Relaxed structures: Ta8N5

In Ta8N5, every Ta atom was replaced by Nb or Ru. Each began in the structure of Ta8N5, and the atoms and the lattice relaxed within its symmetry.

Nb8N5 (P4/mmm), relaxed in PBEsol (GPAW):
{"group": "P4/mmm", "cell": {"a": 4.307, "c": 8.672}, "sites": [["N", "1a", 0, 0, 0], ["N", "4i", 0, 0.5, 0.2506], ["Nb", "2e", 0, 0.5, 0.5], ["Nb", "2f", 0, 0.5, 0], ["Nb", "2g", 0, 0, 0.2466], ["Nb", "2h", 0.5, 0.5, 0.2529]]}

Ru8N5 (P4/mmm), unstable to distortion according to a learned potential, relaxed in PBEsol (GPAW):
{"group": "P4/mmm", "cell": {"a": 4.146, "c": 8.11}, "sites": [["N", "1a", 0, 0, 0], ["N", "4i", 0, 0.5, 0.2531], ["Ru", "2e", 0, 0.5, 0.5], ["Ru", "2f", 0, 0.5, 0], ["Ru", "2g", 0, 0, 0.2843], ["Ru", "2h", 0.5, 0.5, 0.2521]]}

Ru8N5 (P4/mmm), held on the lattice of Ta8N5, spin-polarized, relaxed in PBEsol (GPAW):
{"group": "P4/mmm", "cell": {"a": 4.31, "c": 8.678}, "sites": [["N", "1a", 0, 0, 0], ["N", "4i", 0, 0.5, 0.2585], ["Ru", "2e", 0, 0.5, 0.5], ["Ru", "2f", 0, 0.5, 0], ["Ru", "2g", 0, 0, 0.2888], ["Ru", "2h", 0.5, 0.5, 0.2589]]}
